Crystal record: Rh2ZnCoBi8 (I4/mmm)

This crystal was modelled from RhPdBi4 (P4/mmm) by replacing 50% of the Pd by Zn in an ordered pattern, then replacing Pd by Co.

How was it computed?
Our DFT code relaxed the cell in PBEsol, with our DFT code's soft PAW datasets, plane waves to 420 eV, Gaussian smearing of 0.1 eV. A copy was also relaxed with the hybrid HSE06 (our DFT code) and the machine-learned potential PET-OMat-S.

Computing times, on virtual CPUs of a shared AMD EPYC server
Method | k-points | One run
PBEsol (our DFT code) | 5×5×5 | 37 s on 1 CPU
r2SCAN (VASP) | 5×5×5 | not given
OFR2 (VASP) | 5×5×5 | not given
HSE03 (our DFT code) | 5×5×5 | 54 s on 8 CPUs
HSE06 (our DFT code) | 5×5×5 | 65 s on 8 CPUs
PET-OMat-S | n/a | under 1 s on 1 CPU
PBEsol+DMFT (w2dynamics) | 6×6×6 | not given
One run is the wall time to compute the 12-atom cell from scratch, at fixed geometry with those k-points, plus any analysis of its bands, orbitals and charges, which differs between methods. DMFT's k-points and times are for primitive cells, which can have fewer atoms, and one run covers its bands and all the iterations of its loop.

PBEsol: This metal's shear constants change too much with the k-mesh or smearing to give. The properties listed below are for a state with no moment on Co. HSE06 tends to make a metal's bands too wide and its moments too large, so a GGA is often nearer to measurement. The density of states is a broadened average over interpolated bands, and can be 20% or more from the value at the Fermi level itself.

Where are the atoms?
data_Rh2ZnCoBi8
_symmetry_space_group_name_H-M 'I4/mmm'
_symmetry_Int_Tables_number 139
_cell_length_a 6.682
_cell_length_b 6.682
_cell_length_c 13.252
_cell_angle_alpha 90
_cell_angle_beta 90
_cell_angle_gamma 90
loop_
_atom_site_label
_atom_site_fract_x
_atom_site_fract_y
_atom_site_fract_z
Rh1 0 0.5 0.25
Zn1 0 0 0.5
Co1 0 0 0
Bi1 0.2419 0.2419 0.1264

What does the calculation predict?
Property | Method and value
Formation energy (eV/atom) | PBEsol gives −0.030, HSE06 gives −0.031, PET-OMat-S gives 0.004
Volume per atom (Å³) | PBEsol gives 24.65, HSE06 gives 24.93, PET-OMat-S gives 26.04
Bulk modulus (GPa) | PBEsol gives 84, PET-OMat-S gives 67
Density of states within 0.4 eV of E_F (states/eV per atom) | PBEsol gives 0.53, HSE06 gives 0.35

It has no band gap in PBEsol, and the states at the Fermi level are mainly Bi p and Co d. It has none in HSE03 or HSE06 either. Dynamical mean-field theory (PBEsol+DMFT in w2dynamics; U = 7.3 eV and J = 0.88 eV on Co d; U = 4.5 eV and J = 0.67 eV on Rh d) describes the paramagnet at 600 K. Such results depend on U and J. The paramagnet is a Fermi liquid. It has a mass enhancement of 1.2 and no large unscreened d moment.

What is known of its stability?
At 0 K, PBEsol finds no imaginary vibration at the zone centre.